Computed properties of NbWMo2 (Pm)

The starting structure is that of Mo (Im-3m), with 1/4 of the Mo replaced by W and 1/4 of the Mo replaced by Nb in one ordered arrangement.

PBEsol: plane-wave DFT (VASP), gave the structure
PET-OMAD-S: machine-learned potential, relaxed for itself

Computing times, on virtual CPUs of a shared server
Method | k-points | One run
PBEsol (VASP) | 7×8×7 | 3.6 min on 4 CPUs
PET-OMAD-S | n/a | under 1 s on 1 CPU
One run is the wall time to compute the 8-atom cell from scratch, at fixed geometry with those k-points, plus any analysis of its bands, orbitals and charges, which differs between methods.

The density of states is a broadened average over interpolated bands, and can be 20% or more from the value at the Fermi level itself. The k-mesh alone can make changes of about 3% in the density of states, so its trend here is hardly resolved.

The crystal is monoclinic (Pm). Its primitive cell in JSON:
{"lattice_angstrom": [[5.4768, 0.0, -0.0001], [0.0, 4.4804, 0.0], [-1.8249, 0.0, 5.1801]], "species": ["Nb", "Nb", "Mo", "Mo", "Mo", "Mo", "W", "W"], "fractional": [[0.7514, 0.5, 0.7512], [0.4988, 0.0, 0.0003], [0.0014, 0.0, 0.0014], [0.7512, 0.5, 0.2531], [0.0004, 0.0, 0.4987], [0.2489, 0.5, 0.7477], [0.25, 0.5, 0.2499], [0.4979, 0.0, 0.4978]]}

Formation energy (eV/atom): PBEsol gives −0.085, PET-OMAD-S gives −0.063
Volume per atom (Å³): PBEsol gives 15.89, PET-OMAD-S gives 15.90
Bulk modulus (GPa): PET-OMAD-S gives 241
Density of states at E_F (states/eV per atom): PBEsol gives 0.43

It has no band gap in PBEsol.

At 0 K, PET-OMAD-S finds no imaginary vibration in a supercell of 64 atoms.